Relaxed structures: KO3

In KO3, one K atom in 8 (site 2 of 2) was replaced by Rb, Cs or Ba. All runs used one cell of 32 atoms, in which the atoms and the lattice relaxed.

KO3 (I4/mcm), relaxed in PBE (VASP):
{"group": "I4/mcm", "cell": {"a": 8.835, "c": 7.157}, "sites": [["K", "4a", 0, 0, 0.25], ["K", "4b", 0, 0.5, 0.25], ["O", "8h", 0.2184, 0.2816, 0], ["O", "16k", 0.0661, 0.2512, 0]]}

Rb substituting for K (site 2 of 2) in KO3 (I4/mcm), 1 in 8, relaxed in PBE (VASP):
{"group": "P422", "cell": {"a": 8.886, "c": 7.231}, "sites": [["K", "1b", 0, 0, 0.5], ["K", "1c", 0.5, 0.5, 0], ["K", "1d", 0.5, 0.5, 0.5], ["K", "2e", 0, 0.5, 0], ["K", "2f", 0, 0.5, 0.5], ["O", "8p", 0.0667, 0.2558, 0.2587], ["O", "8p", 0.2182, 0.2856, 0.2556], ["O", "8p", 0.2489, 0.4368, 0.2486], ["Rb", "1a", 0, 0, 0]]}

Cs substituting for K (site 2 of 2) in KO3 (I4/mcm), 1 in 8, relaxed in PBE (VASP):
{"group": "P422", "cell": {"a": 8.948, "c": 7.319}, "sites": [["Cs", "1a", 0, 0, 0], ["K", "1b", 0, 0, 0.5], ["K", "1c", 0.5, 0.5, 0], ["K", "1d", 0.5, 0.5, 0.5], ["K", "2e", 0, 0.5, 0], ["K", "2f", 0, 0.5, 0.5], ["O", "8p", 0.0685, 0.2603, 0.268], ["O", "8p", 0.2189, 0.2902, 0.2622], ["O", "8p", 0.2489, 0.44, 0.2465]]}

Ba substituting for K (site 2 of 2) in KO3 (I4/mcm), 1 in 8, relaxed in PBE (VASP):
{"group": "P422", "cell": {"a": 8.761, "c": 7.236}, "sites": [["Ba", "1a", 0, 0, 0], ["K", "1b", 0, 0, 0.5], ["K", "1c", 0.5, 0.5, 0], ["K", "1d", 0.5, 0.5, 0.5], ["K", "2e", 0, 0.5, 0], ["K", "2f", 0, 0.5, 0.5], ["O", "8p", 0.0636, 0.2453, 0.2401], ["O", "8p", 0.22, 0.2777, 0.2449], ["O", "8p", 0.2476, 0.4314, 0.2502]]}
